Relaxed structures: Zr3GeO8

In Zr3GeO8, one Ge atom in 4 was replaced by Fe or Co. All runs used one cell of 48 atoms, in which the atoms and the lattice relaxed.

Zr3GeO8 (I-42m), relaxed in r2SCANh:
{"group": "I-42m", "cell": {"a": 5.003, "c": 10.461}, "sites": [["Ge", "2b", 0, 0, 0.5], ["O", "8i", 0.1961, 0.1961, 0.8403], ["O", "8i", 0.2129, 0.2129, 0.5887], ["Zr", "2a", 0, 0, 0], ["Zr", "4d", 0, 0.5, 0.25]]}

Fe substituting for Ge in Zr3GeO8 (I-42m), 1 in 4, spin-polarized, relaxed in HSE06:
{"group": "I-4m2", "cell": {"a": 7.086, "c": 20.913}, "sites": [["Fe", "2a", 0, 0, 0], ["Ge", "2b", 0, 0, 0.5], ["Ge", "2c", 0, 0.5, 0.25], ["Ge", "2d", 0, 0.5, 0.75], ["O", "8i", 0, 0.1957, 0.1687], ["O", "8i", 0, 0.1958, 0.6706], ["O", "8i", 0, 0.213, 0.5447], ["O", "8i", 0, 0.2219, 0.0411], ["O", "8i", 0, 0.2861, 0.2938], ["O", "8i", 0, 0.2863, 0.7941], ["O", "8i", 0, 0.3022, 0.4198], ["O", "8i", 0, 0.3031, 0.919], ["Zr", "4e", 0, 0, 0.2492], ["Zr", "4f", 0, 0.5, 0.5002], ["Zr", "16j", 0.2483, 0.2494, 0.625]]}

Fe substituting for Ge in Zr3GeO8 (I-42m), 1 in 4, spin-polarized, relaxed in PBEsol:
{"group": "I-4m2", "cell": {"a": 7.085, "c": 20.849}, "sites": [["Fe", "2a", 0, 0, 0], ["Ge", "2b", 0, 0, 0.5], ["Ge", "2c", 0, 0.5, 0.25], ["Ge", "2d", 0, 0.5, 0.75], ["O", "8i", 0, 0.1964, 0.169], ["O", "8i", 0, 0.1967, 0.671], ["O", "8i", 0, 0.2141, 0.5454], ["O", "8i", 0, 0.2218, 0.0415], ["O", "8i", 0, 0.2849, 0.2945], ["O", "8i", 0, 0.2852, 0.7948], ["O", "8i", 0, 0.3013, 0.4204], ["O", "8i", 0, 0.303, 0.9194], ["Zr", "4e", 0, 0, 0.2491], ["Zr", "4f", 0, 0.5, 0.5001], ["Zr", "16j", 0.2482, 0.2496, 0.6249]]}

Fe substituting for Ge in Zr3GeO8 (I-42m), 1 in 4, spin-polarized, relaxed in r2SCAN:
{"group": "I-4m2", "cell": {"a": 7.107, "c": 20.983}, "sites": [["Fe", "2a", 0, 0, 0], ["Ge", "2b", 0, 0, 0.5], ["Ge", "2c", 0, 0.5, 0.25], ["Ge", "2d", 0, 0.5, 0.75], ["O", "8i", 0, 0.1954, 0.1686], ["O", "8i", 0, 0.1956, 0.6705], ["O", "8i", 0, 0.2128, 0.5446], ["O", "8i", 0, 0.2219, 0.0412], ["O", "8i", 0, 0.2863, 0.2938], ["O", "8i", 0, 0.2866, 0.7941], ["O", "8i", 0, 0.3022, 0.4198], ["O", "8i", 0, 0.3031, 0.9191], ["Zr", "4e", 0, 0, 0.2492], ["Zr", "4f", 0, 0.5, 0.5001], ["Zr", "16j", 0.2483, 0.2495, 0.625]]}

Fe substituting for Ge in Zr3GeO8 (I-42m), 1 in 4, spin-polarized, relaxed in r2SCAN+rVV10:
{"group": "I-4m2", "cell": {"a": 7.094, "c": 20.907}, "sites": [["Fe", "2a", 0, 0, 0], ["Ge", "2b", 0, 0, 0.5], ["Ge", "2c", 0, 0.5, 0.25], ["Ge", "2d", 0, 0.5, 0.75], ["O", "8i", 0, 0.1958, 0.1689], ["O", "8i", 0, 0.196, 0.6707], ["O", "8i", 0, 0.2129, 0.5448], ["O", "8i", 0, 0.2218, 0.0416], ["O", "8i", 0, 0.2863, 0.2941], ["O", "8i", 0, 0.2866, 0.7944], ["O", "8i", 0, 0.3018, 0.4201], ["O", "8i", 0, 0.3027, 0.9194], ["Zr", "4e", 0, 0, 0.2492], ["Zr", "4f", 0, 0.5, 0.5001], ["Zr", "16j", 0.2484, 0.2496, 0.625]]}

Fe substituting for Ge in Zr3GeO8 (I-42m), 1 in 4, spin-polarized, relaxed in r2SCANh:
{"group": "I-4m2", "cell": {"a": 7.09, "c": 20.92}, "sites": [["Fe", "2a", 0, 0, 0], ["Ge", "2b", 0, 0, 0.5], ["Ge", "2c", 0, 0.5, 0.25], ["Ge", "2d", 0, 0.5, 0.75], ["O", "8i", 0, 0.1955, 0.1687], ["O", "8i", 0, 0.1956, 0.6706], ["O", "8i", 0, 0.2125, 0.5446], ["O", "8i", 0, 0.2218, 0.0413], ["O", "8i", 0, 0.2867, 0.2938], ["O", "8i", 0, 0.2869, 0.7941], ["O", "8i", 0, 0.3022, 0.4198], ["O", "8i", 0, 0.3029, 0.9191], ["Zr", "4e", 0, 0, 0.2492], ["Zr", "4f", 0, 0.5, 0.5001], ["Zr", "16j", 0.2483, 0.2495, 0.625]]}

Co substituting for Ge in Zr3GeO8 (I-42m), 1 in 4, spin-polarized, relaxed in HSE06:
{"group": "I-4m2", "cell": {"a": 7.077, "c": 20.911}, "sites": [["Co", "2a", 0, 0, 0], ["Ge", "2b", 0, 0, 0.5], ["Ge", "2c", 0, 0.5, 0.25], ["Ge", "2d", 0, 0.5, 0.75], ["O", "8i", 0, 0.196, 0.1699], ["O", "8i", 0, 0.1963, 0.6703], ["O", "8i", 0, 0.2135, 0.5444], ["O", "8i", 0, 0.2169, 0.0448], ["O", "8i", 0, 0.2865, 0.2943], ["O", "8i", 0, 0.2866, 0.7944], ["O", "8i", 0, 0.3023, 0.4201], ["O", "8i", 0, 0.3039, 0.92], ["Zr", "4e", 0, 0, 0.2498], ["Zr", "4f", 0, 0.5, 0.0001], ["Zr", "16j", 0.2495, 0.2501, 0.6251]]}

Co substituting for Ge in Zr3GeO8 (I-42m), 1 in 4, spin-polarized, relaxed in PBEsol:
{"group": "I-4m2", "cell": {"a": 7.079, "c": 20.843}, "sites": [["Co", "2a", 0, 0, 0], ["Ge", "2b", 0, 0, 0.5], ["Ge", "2c", 0, 0.5, 0.25], ["Ge", "2d", 0, 0.5, 0.75], ["O", "8i", 0, 0.1967, 0.1703], ["O", "8i", 0, 0.1972, 0.6708], ["O", "8i", 0, 0.2147, 0.5451], ["O", "8i", 0, 0.2185, 0.0455], ["O", "8i", 0, 0.2853, 0.2949], ["O", "8i", 0, 0.2856, 0.7951], ["O", "8i", 0, 0.3006, 0.4206], ["O", "8i", 0, 0.3033, 0.9206], ["Zr", "4e", 0, 0, 0.2499], ["Zr", "4f", 0, 0.5, 0.0004], ["Zr", "16j", 0.2494, 0.2504, 0.6249]]}

Co substituting for Ge in Zr3GeO8 (I-42m), 1 in 4, spin-polarized, relaxed in r2SCAN:
{"group": "I-4m2", "cell": {"a": 7.1, "c": 20.98}, "sites": [["Co", "2a", 0, 0, 0], ["Ge", "2b", 0, 0, 0.5], ["Ge", "2c", 0, 0.5, 0.25], ["Ge", "2d", 0, 0.5, 0.75], ["O", "8i", 0, 0.1956, 0.1698], ["O", "8i", 0, 0.196, 0.6702], ["O", "8i", 0, 0.2133, 0.5443], ["O", "8i", 0, 0.2176, 0.0449], ["O", "8i", 0, 0.2867, 0.2942], ["O", "8i", 0, 0.287, 0.7944], ["O", "8i", 0, 0.3021, 0.42], ["O", "8i", 0, 0.3038, 0.9201], ["Zr", "4e", 0, 0, 0.2499], ["Zr", "4f", 0, 0.5, 0.0003], ["Zr", "16j", 0.2495, 0.2502, 0.625]]}

Co substituting for Ge in Zr3GeO8 (I-42m), 1 in 4, spin-polarized, relaxed in r2SCAN+rVV10:
{"group": "I-4m2", "cell": {"a": 7.087, "c": 20.908}, "sites": [["Co", "2a", 0, 0, 0], ["Ge", "2b", 0, 0, 0.5], ["Ge", "2c", 0, 0.5, 0.25], ["Ge", "2d", 0, 0.5, 0.75], ["O", "8i", 0, 0.196, 0.1701], ["O", "8i", 0, 0.1964, 0.6705], ["O", "8i", 0, 0.2133, 0.5446], ["O", "8i", 0, 0.2175, 0.0451], ["O", "8i", 0, 0.2868, 0.2945], ["O", "8i", 0, 0.287, 0.7946], ["O", "8i", 0, 0.3017, 0.4203], ["O", "8i", 0, 0.3034, 0.9204], ["Zr", "4e", 0, 0, 0.2499], ["Zr", "4f", 0, 0.5, 0.0003], ["Zr", "16j", 0.2495, 0.2502, 0.625]]}

Co substituting for Ge in Zr3GeO8 (I-42m), 1 in 4, spin-polarized, relaxed in r2SCANh:
{"group": "I-4m2", "cell": {"a": 7.082, "c": 20.92}, "sites": [["Co", "2a", 0, 0, 0], ["Ge", "2b", 0, 0, 0.5], ["Ge", "2c", 0, 0.5, 0.25], ["Ge", "2d", 0, 0.5, 0.75], ["O", "8i", 0, 0.1957, 0.1699], ["O", "8i", 0, 0.196, 0.6703], ["O", "8i", 0, 0.2129, 0.5443], ["O", "8i", 0, 0.2169, 0.0449], ["O", "8i", 0, 0.2871, 0.2942], ["O", "8i", 0, 0.2873, 0.7944], ["O", "8i", 0, 0.3024, 0.4201], ["O", "8i", 0, 0.3039, 0.9201], ["Zr", "4e", 0, 0, 0.2499], ["Zr", "4f", 0, 0.5, 0.0001], ["Zr", "16j", 0.2495, 0.2502, 0.625]]}
